Trigonal PdNi6Co2In3 from first principles

This crystal was modelled from PdNi6Cu2In3 (P3m1; itself made from Ni2In by substitution) by replacing Cu by Co.

How was it computed?
Structure relaxed by PBEsol in the program VASP. Also run on that structure: r2SCAN (VASP) and MS1 (VASP). Relaxed separately: the machine-learned potential PET-OMat-S.

Computing times, on virtual CPUs of a shared Intel Xeon server
Method | k-points | One run
PBEsol (VASP) | 9×9×3 | 4 min on 8 CPUs
r2SCAN (VASP) | 9×9×3 | 15 min on 6 CPUs
MS1 (VASP) | 9×9×3 | 64 min on 6 CPUs
PET-OMat-S | n/a | under 1 s on 1 CPU
One run is the wall time to compute the 12-atom cell from scratch, at fixed geometry with those k-points, plus any analysis of its bands, orbitals and charges, which differs between methods.

A machine-learned potential finds that this structure, once disturbed, distorts and gains at least 35 meV per atom. MS1 is a meta-GGA “made simple”, with one fitted parameter. The density of states is a broadened average over interpolated bands, and can be 20% or more from the value at the Fermi level itself. The spins were started parallel, and another order may lie lower.

What does the calculation predict?
Property | PBEsol | PET-OMat-S | r2SCAN | MS1
Formation energy (eV/atom) | 0.048 | 0.066 | n/a | n/a
Spin moment per atom (μB) | 0.25 | n/a | 0.40 | 0.44
Volume per atom (Å³) | 12.95 | 13.52 | n/a | n/a
Density of states within 0.4 eV of E_F (states/eV per atom) | 1.24 | n/a | 0.85 | 0.68

It has no band gap in PBEsol, and the states at the Fermi level are mainly Ni d and Co d.

What is known of its stability?
At 0 K, PET-OMat-S finds almost no stiffness against one strain. In PBEsol it is unstable against its elements.

Where are the atoms?
The crystal is trigonal (P3m1). Its primitive cell in extended XYZ format, in Å:
12
Lattice="4.1639 0 0 -2.0819 3.606 0 0 0 10.3475" pbc="T T T"
Ni 0 2.404 2.484
Ni 0 2.404 0.007
Ni 0 0 3.37
Ni 2.082 1.202 1.747
Ni 0 2.404 7.775
Ni 0 2.404 5.166
Co 0 0 8.592
Co 2.082 1.202 7.026
Pd 0 0 0.895
In 2.082 1.202 4.205
In 0 0 6.101
In 2.082 1.202 9.544